Computed properties of Pd2Sn3 (P-3m1)

Pd2Sn3 was modelled from Pd2In3 (P-3m1) by replacing In by Ga, then replacing Ga by Sn.

Structure relaxed by r2SCAN in our DFT code. Relaxed separately: the hybrid HSE06 (our DFT code), PBEsol (our DFT code) and the machine-learned potential MACE-MPA-0.

Computing times, on virtual CPUs of a shared AMD EPYC server
Method | k-points | One run
r2SCAN (our DFT code) | 10×10×7 | 46 s on 1 CPU
r2SCAN (VASP) | 10×10×7 | not given
PBEsol (our DFT code) | 10×10×7 | 33 s on 1 CPU
LAK (VASP) | 10×10×7 | not given
HSE06 (our DFT code) | 8×8×6 | 48 s on 6 CPUs
HISS (our DFT code) | 8×8×6 | 41 s on 6 CPUs
MACE-MPA-0 | n/a | under 1 s on 1 CPU
One run is the wall time to compute the 5-atom cell from scratch, at fixed geometry with those k-points, plus any analysis of its bands, orbitals and charges, which differs between methods.

A machine-learned potential finds that this structure, once disturbed, distorts and gains at least 31 meV per atom. HSE06 tends to make a metal's bands too wide and its moments too large, so a GGA is often nearer to measurement. The density of states is a broadened average over interpolated bands, and can be 20% or more from the value at the Fermi level itself.

data_Pd2Sn3
_symmetry_space_group_name_H-M 'P-3m1'
_symmetry_Int_Tables_number 164
_cell_length_a 4.506
_cell_length_b 4.506
_cell_length_c 6.12
_cell_angle_alpha 90
_cell_angle_beta 90
_cell_angle_gamma 120
loop_
_atom_site_label
_atom_site_fract_x
_atom_site_fract_y
_atom_site_fract_z
Pd1 0.3333 0.6667 0.1924
Sn1 0 0 0
Sn2 0.6667 0.3333 0.3451

Formation energy (eV/atom): r2SCAN gives −0.279, HSE06 gives −0.416, PBEsol gives −0.373, MACE-MPA-0 gives −0.366
Volume per atom (Å³): r2SCAN gives 21.52, HSE06 gives 21.39, PBEsol gives 21.01, MACE-MPA-0 gives 21.93
Bulk modulus (GPa): HSE06 gives 89, PBEsol gives 95, MACE-MPA-0 gives 74
Density of states at E_F (states/eV per atom): r2SCAN gives 0.44, HSE06 gives 0.37, PBEsol gives 0.45
Shear modulus (GPa): MACE-MPA-0 gives 13
Debye temperature from elasticity (K): MACE-MPA-0 gives 150

It has no band gap in r2SCAN, and the states at the Fermi level are mainly Sn p and Pd d. It has none in HSE06 or HISS either. LAK in the program VASP disagrees on the formation energy, giving −0.139 eV/atom.

At 0 K, r2SCAN finds no imaginary vibration at the zone centre.